Crystal record: HfZrTa2Ge2 (I4mm)

The starting structure is a calculated one from the Open Quantum Materials Database.

r2SCAN: meta-GGA DFT (VASP), gave the structure
PBEsol: plane-wave DFT (GPAW), relaxed for itself
PET-MAD-S 1.6: machine-learned potential, relaxed for itself
LDA: plane-wave DFT (VASP), at the r2SCAN geometry

Computing times, on virtual CPUs of a shared AMD EPYC server
Method | k-points | One run
r2SCAN (VASP) | 10×10×10 | not given
r2SCAN (GPAW) | 10×10×10 | 9 min on 8 CPUs
PBEsol (GPAW) | 10×10×10 | 5.8 min on 4 CPUs
LDA (VASP) | 10×10×10 | not given
PET-MAD-S 1.6 | n/a | under 1 s on 1 CPU
One run is the wall time to compute the 6-atom cell from scratch, at fixed geometry with those k-points, plus any analysis of its bands, orbitals and charges, which differs between methods.

The density of states is a broadened average over interpolated bands, and can be 20% or more from the value at the Fermi level itself.

The crystal is tetragonal (I4mm). Its primitive cell in extended XYZ format, in Å:
6
Lattice="-3.8638 0 0 0 3.8638 0 1.9319 -1.9319 -7.4023" pbc="T T T"
Ge 0 0 -6.787
Ge 0 0 -2.786
Zr -1.932 1.932 -2.169
Hf -1.932 1.932 -7.392
Ta -1.932 0 -4.793
Ta 0 1.932 -4.793

Property | Method and value
Formation energy (eV/atom) | r2SCAN gives −0.674, PBEsol gives −0.664, PET-MAD-S 1.6 gives −0.663
Volume per atom (Å³) | r2SCAN gives 18.42, PBEsol gives 18.08, PET-MAD-S 1.6 gives 18.45
Density of states within 0.4 eV of E_F (states/eV per atom) | r2SCAN gives 0.44, PBEsol gives 0.49, LDA gives 0.50

It has no band gap in r2SCAN.

At 0 K, PET-MAD-S 1.6 finds almost no stiffness against one strain.